Relaxed structures: GaN

Biaxial strain was applied to GaN in the (0001) plane. Positive strain is tensile. The atoms and the rest of the lattice relaxed, so that the only stress is the imposed one.

GaN (P63mc), +1.2% biaxial strain in the (0001) plane, relaxed in PBE (VASP):
{"group": "P6_3mc", "cell": {"a": 3.258, "c": 5.217}, "sites": [["Ga", "2b", "1/3", "2/3", 0.9978], ["N", "2b", "1/3", "2/3", 0.3772]]}

GaN (P63mc), +2.4% biaxial strain in the (0001) plane, relaxed in PBE (VASP):
{"group": "P6_3mc", "cell": {"a": 3.296, "c": 5.19}, "sites": [["Ga", "2b", "1/3", "2/3", 0.9966], ["N", "2b", "1/3", "2/3", 0.3784]]}

GaN (P63mc), +3.6% biaxial strain in the (0001) plane, relaxed in PBE (VASP):
{"group": "P6_3mc", "cell": {"a": 3.335, "c": 5.163}, "sites": [["Ga", "2b", "1/3", "2/3", 0.9956], ["N", "2b", "1/3", "2/3", 0.3794]]}

GaN (P63mc), +3.6% biaxial strain in the (0001) plane, other dimensions held, relaxed in PBE (VASP):
{"group": "P6_3mc", "cell": {"a": 3.335, "c": 5.244}, "sites": [["Ga", "2b", "1/3", "2/3", 0.9969], ["N", "2b", "1/3", "2/3", 0.3781]]}
